Relaxed structures: Hf2Zr3N5

Biaxial strain was applied to Hf2Zr3N5 in the (0001) plane. Positive strain is tensile. Indices refer to the conventional cell of the ordered crystal (R-3m). On the cubic axes of the simpler crystal in which Zr and Hf aren't told apart, (0001) is of the type {111}. The atoms and the rest of the lattice relaxed, so that the only stress is the imposed one.

Hf2Zr3N5 (R-3m), -3% biaxial strain in the (0001) plane, relaxed in PBE (VASP):
{"group": "R-3m", "cell": {"a": 3.136, "c": 40.647}, "sites": [["Hf", "6c", 0, 0, 0.1998], ["N", "3b", 0, 0, 0.5], ["N", "6c", 0, 0, 0.1019], ["N", "6c", 0, 0, 0.2999], ["Zr", "3a", 0, 0, 0], ["Zr", "6c", 0, 0, 0.4004]]}

Hf2Zr3N5 (R-3m), -1.5% biaxial strain in the (0001) plane, relaxed in PBE (VASP):
{"group": "R-3m", "cell": {"a": 3.184, "c": 40.111}, "sites": [["Hf", "6c", 0, 0, 0.1999], ["N", "3b", 0, 0, 0.5], ["N", "6c", 0, 0, 0.1019], ["N", "6c", 0, 0, 0.2999], ["Zr", "3a", 0, 0, 0], ["Zr", "6c", 0, 0, 0.4005]]}

Hf2Zr3N5 (R-3m), +1.5% biaxial strain in the (0001) plane, relaxed in PBE (VASP):
{"group": "R-3m", "cell": {"a": 3.281, "c": 39.1}, "sites": [["Hf", "6c", 0, 0, 0.2], ["N", "3b", 0, 0, 0.5], ["N", "6c", 0, 0, 0.1019], ["N", "6c", 0, 0, 0.2999], ["Zr", "3a", 0, 0, 0], ["Zr", "6c", 0, 0, 0.4004]]}

Hf2Zr3N5 (R-3m), +3% biaxial strain in the (0001) plane, relaxed in PBE (VASP):
{"group": "R-3m", "cell": {"a": 3.33, "c": 38.668}, "sites": [["Hf", "6c", 0, 0, 0.2001], ["N", "3b", 0, 0, 0.5], ["N", "6c", 0, 0, 0.1018], ["N", "6c", 0, 0, 0.2999], ["Zr", "3a", 0, 0, 0], ["Zr", "6c", 0, 0, 0.4004]]}

Hf2Zr3N5 (R-3m), +3% biaxial strain in the (0001) plane, other dimensions held, relaxed in PBE (VASP):
{"group": "R-3m", "cell": {"a": 3.33, "c": 39.605}, "sites": [["Hf", "6c", 0, 0, 0.2001], ["N", "3b", 0, 0, 0.5], ["N", "6c", 0, 0, 0.102], ["N", "6c", 0, 0, 0.2999], ["Zr", "3a", 0, 0, 0], ["Zr", "6c", 0, 0, 0.4004]]}
